Sb4Se4ICl3 (Cm)

This crystal was built from SbSeCl (R-3m) by replacing 25% of the Cl by I in an ordered pattern.

The geometry is from r2SCAN+D3(BJ) (500 eV cutoff) under symmetry constraints. Values from the hybrid HSE06+D3(BJ) and rVV10 follow a separate relaxation.

Computing times, on virtual CPUs of a shared Intel Xeon server
Method | k-points | One run
r2SCAN+D3(BJ) | 6×4×6 | 2.9 min on 2 CPUs
rVV10 | 6×4×6 | 4 min on 1 CPU
HSE06+D3(BJ) | 4×3×4 | 3.2 min on 4 CPUs
One run is the wall time to compute the 12-atom cell from scratch, at fixed geometry with those k-points, plus any analysis of its bands, orbitals and charges, which differs between methods. Semilocal runs correct the energies, forces and stresses of HSE06+D3(BJ) for a coarse k-mesh, and a single run's time leaves them out.

Spin-orbit coupling is left out of the properties listed below, though the crystal holds I and Sb. The formation energy's elemental references include the I2 molecule. HSE06+D3(BJ): In tests on layered crystals, this functional made a layer's own lattice about 1% too small, and put the layers about 3% too close. The HSE06+D3(BJ) k-mesh is coarse, which can put its gap about 0.05 eV off.

The crystal is monoclinic (Cm). Its primitive cell in extended XYZ format, in Å:
12
Lattice="2.0041 -3.4712 0 6.0956 3.5193 0.0387 -1.9594 1.1829 12.6561" pbc="T T T"
I 0.024 0.014 7.565
Cl 4.163 0.089 8.052
Cl 5.883 1.082 4.746
Cl 2.202 1.271 4.776
Se 4.148 2.395 1.562
Se 1.958 -1.184 1.458
Se 2.063 -1.123 11.232
Se 4.074 2.352 11.249
Sb 0.026 0.015 2.936
Sb 4.13 0.07 3.143
Sb 6.093 1.204 9.707
Sb 2.08 1.201 9.744

Property | r2SCAN+D3(BJ) | HSE06+D3(BJ) | rVV10
Band gap (eV) | 0.87 | 0.97 | 0.46
Formation energy (eV/atom) | −0.557 | −0.515 | −0.578
Volume per atom (Å³) | 29.77 | 28.11 | 30.29
Bulk modulus (GPa) | n/a | n/a | 25
Harmonic-mean electron mass (m_e) | 0.293 | 0.267 | 0.246
Harmonic-mean hole mass (m_e) | 0.92 | 0.49 | 0.49

In r2SCAN+D3(BJ) the gap is direct in this ordered cell; the valence edge is mainly Se p; the conduction edge is mainly Sb p.

At 0 K, r2SCAN+D3(BJ) finds no imaginary vibration at the zone centre.